La3Ni8Sn4 (P63mc)

The starting structure is that of Y3Co8Sn4 (P63mc), with Co replaced by Ni, and Y replaced by La.

VASP relaxed the atoms and the lattice in PBE, with PBE PAW potentials (Ni_pv, Sn_d, La), a 520 eV cutoff, Gaussian smearing of 0.1 eV and 4×4×4 k-points along the computed cell's own vectors. The spins are collinear and spin–orbit coupling is left out, so no moment has an orbital part. An atom's moment is the part within a sphere round it, so the atoms' moments needn't add up to the cell's.

Computing times, on virtual CPUs of a shared server
Method | k-points | Work | Runs | Total CPU time
PBE (VASP) | 4×4×4 | 1 cell of 30 atoms, relaxed | 2 | 6.3 h
A total includes any relaxation, mostly from another method's geometry, and further runs for band edges, spin states, other properties or references, whose cells and meshes can differ.

The PBE formation energy is against the pure elements, each relaxed by the same method, and has no fitted corrections. In a test on known compounds, such values lay typically 0.05 eV per atom from measured enthalpies, and over 0.18 in one case of ten. It doesn't show whether the crystal is stable against other compounds.

Net spin moment of the 30-atom cell: PBE gives 0.00 μB
Formation energy: PBE gives −0.454 eV/atom
Volume: PBE gives 18.16 Å³ per atom

In PBE the state given has no atom with a moment of 0.1 μB or more, and no gap or one of under 0.1 eV. Its spins started with sizes of 1.5 μB on Ni. The crystal was relaxed from a start with parallel spins. No antiparallel start was tried, and one might keep its moments. The relaxation kept the symmetry of the atoms and their starting spins. Any distortions of under 0.02 Å were then averaged out.

The crystal is hexagonal, P63mc (No. 186), with a = 9.044 Å, c = 7.692 Å. These and the sites are of the conventional cell, and the computed one has 30 atoms.

Element | Site | Position | Spin moment in PBE (μB)
Ni | 6c | 0.1014, 0.2029, 0.4785 | 0.00
Ni | 2a | 0, 0, 0.2204 | 0.00
Ni | 2b | 2/3, 1/3, 0.3030 | 0.00
Ni | 6c | 0.1623, 0.3245, 0.1640 | 0.00
Sn | 6c | 0.3274, 0.1637, 0.2977 | 0.00
Sn | 2b | 1/3, 2/3, 0.1673 | 0.00
La | 6c | 0.0564, 0.5282, 0.4994 | 0.00